Computed properties of Mg2HgZn5Te8 (P3m1)

This crystal was modelled from Mg2HgZn5S8 (P3m1; itself made from ZnS by substitution) by replacing S by Te.

The geometry is from HSE06 (our DFT code, 420 eV cutoff) under symmetry constraints. Single-point runs followed with G0W0@PBEsol (VASP). Values from r2SCAN (our DFT code) follow a separate relaxation.

Computing times, on virtual CPUs of a shared Intel Xeon server
Method | k-points | One run
HSE06 (our DFT code) | 4×4×1 | 2.3 min on 2 CPUs
r2SCAN (our DFT code) | 7×7×1 | 1.7 min on 2 CPUs
r2SCAN+rVV10 (our DFT code) | 7×7×1 | 66 s on 2 CPUs
HISS (our DFT code) | 4×4×1 | 4 min on 2 CPUs
G0W0@PBEsol (VASP) | 3×3×1 | not given
One run is the wall time to compute the 16-atom cell from scratch, at fixed geometry with those k-points, plus any analysis of its bands, orbitals and charges, which differs between methods. Semilocal runs correct the energies, forces and stresses of HSE06 (our DFT code) and HISS (our DFT code) for a coarse k-mesh, and a single run's time leaves them out.

The G0W0@PBEsol gap is rough, as its basis and k-mesh aren't fully converged. Spin-orbit coupling is left out of the properties listed below, though the crystal holds Hg and Te. The HSE06 k-mesh is coarse, which can put its gap about 0.05 eV off.

The crystal is trigonal (P3m1). Its primitive cell in extended XYZ format, in Å:
16
Lattice="4.4279 0 0 -2.214 3.8347 0 0 0 29.1529" pbc="T T T"
Mg 2.214 1.278 21.68
Mg 2.214 1.278 3.794
Te 0 2.556 17.15
Te 0 0 28.418
Te 2.214 1.278 6.593
Te 0 0 10.129
Te 2.214 1.278 24.481
Te 2.214 1.278 13.64
Te 0 0 20.659
Te 0 2.556 2.77
Zn 0 2.556 0.102
Zn 0 0 7.46
Zn 2.214 1.278 10.978
Zn 0 2.556 14.487
Zn 0 0 17.995
Hg 0 0 25.612

At 0 K, HSE06 finds no imaginary vibration at the zone centre.

Property | HSE06 | G0W0@PBEsol | r2SCAN
Band gap (eV) | 1.49 | 1.37 | 1.11
Formation energy (eV/atom) | −0.666 | n/a | −0.622
Volume per atom (Å³) | 30.94 | n/a | 30.66
Harmonic-mean electron mass (m_e) | n/a | n/a | 0.114
Harmonic-mean hole mass (m_e) | n/a | n/a | 0.30

In HSE06 the gap is direct. Local-orbital PBEsol+D3(BJ) in the program SIESTA disagrees on the formation energy, giving −0.278 eV/atom. LDA in the program GPAW disagrees on the band gap, giving 0.48 eV.